InPbGaF6 (P312)

This crystal was built from InCdGaF6 (P312) by replacing Cd by Pb.

Method
The geometry is from r2SCAN (VASP, 520 eV cutoff) under symmetry constraints. Single-point runs followed with the hybrid HSE06 (VASP). Values from PBEsol (GPAW) follow a separate relaxation.

Computing times, on virtual CPUs of a shared Intel Xeon server
Method | k-points | One run
r2SCAN (VASP) | 7×7×6 | not given
PBEsol (GPAW) | 7×7×6 | 3.4 min on 2 CPUs
SCAN (GPAW) | 7×7×6 | 3.6 min on 6 CPUs
SCAN+rVV10 (VASP) | 7×7×6 | not given
HSE06 (VASP) | 6×6×6 | not given
SOGGA11-X (VASP) | 4×4×3 | not given
HSE06+BSE (VASP) | 5×5×5 | not given
One run is the wall time to compute the 9-atom cell from scratch, at fixed geometry with those k-points, plus any analysis of its bands, orbitals and charges, which differs between methods. HSE06 (VASP) takes its exact exchange from every second k-point along each axis. The time of a method with +BSE in its name includes its semilocal bands and screening, but not the run whose gap it borrows.

A machine-learned potential finds that this structure, once disturbed, distorts and gains at least 10 meV per atom. Spin-orbit coupling is left out of the properties listed below, though the crystal holds Pb. Optical values are for the mean permittivity over polarisations, from direct transitions, broadened by 0.1 eV or more, and lack excitons, local fields and phonons. They have a k-mesh of their own (10×10×8), which can leave them a few per cent off. For HSE06 they come from the transitions of r2SCAN, all moved by the difference between the direct gaps, which can jump by a few tenths of an eV where that gap changes its k-point or its bands. The onset of absorption is not the band gap. In tests on known crystals, it was typically 23% too low in PBEsol and 8% too low in r2SCAN, but 9% too high with the hybrid HSE06. In tests on transparent crystals, the index at 589 nm was typically 11% too high in PBEsol and 6% too high in r2SCAN, and 3 or 4% off with the hybrid HSE06.

Structure
data_InPbGaF6
_symmetry_space_group_name_H-M 'P312'
_symmetry_Int_Tables_number 149
_cell_length_a 6.007
_cell_length_b 6.007
_cell_length_c 5.235
_cell_angle_alpha 90
_cell_angle_beta 90
_cell_angle_gamma 120
loop_
_atom_site_label
_atom_site_fract_x
_atom_site_fract_y
_atom_site_fract_z
F1 0.3991 0.3248 0.2057
Ga1 0.6667 0.3333 0
Pb1 0 0 0
In1 0.3333 0.6667 0.5

In has 6 F at 2.75 Å; Ga has 6 F at 1.91 Å; Pb has 6 F at 2.46 Å.

Stability
At 0 K, the machine-learned potential PET-MAD-S 1.6 finds it unstable against strain.

Properties
Property | r2SCAN | HSE06 | PBEsol
Band gap (eV) | 3.42 | 4.14 | 3.27
Formation energy (eV/atom) | −2.498 | n/a | −2.260
Volume per atom (Å³) | 18.17 | n/a | 18.35
Onset of strong absorption (10 per μm), in eV | 3.72 | 4.39 | 3.59
Reflectance at 589 nm (%) | 8.0 | 6.9 | 9.2
Refractive index at 589 nm | 1.79 | 1.71 | 1.87

In r2SCAN the gap is indirect; the valence edge is mainly In s and F p. SOGGA11-X typically makes a semiconductor's gap 1.6 eV too wide. The hybrid SOGGA11-X in the program VASP disagrees on the band gap, giving 5.56 eV. Excitons were added by the Bethe-Salpeter equation (HSE06+BSE, in VASP), on r2SCAN bands moved rigidly to the gap of HSE06. In tests, such excitons' binding energies lay 10 to 90% above those of published calculations. The ions are held still. In a polar crystal their screening weakens the real binding, at times severalfold if it is well under 1 eV. The equation's k-mesh and limited bands can put its refractive index 5% off, or 10% near the absorption edge. HSE06's gap is often 1 to 3 eV too narrow in a wide-gap crystal, and about 1 eV in a thin film, which puts the excitons too low by as much, and an index up to 15% too high. In HSE06+BSE, the lowest direct exciton's binding energy is 1.09 eV, the lowest bright exciton's energy is 3.24 eV, the onset of strong absorption is 3.11 eV and the mean refractive index at 589 nm is 1.97. The binding energy counts from the smallest direct gap, and that exciton is bright.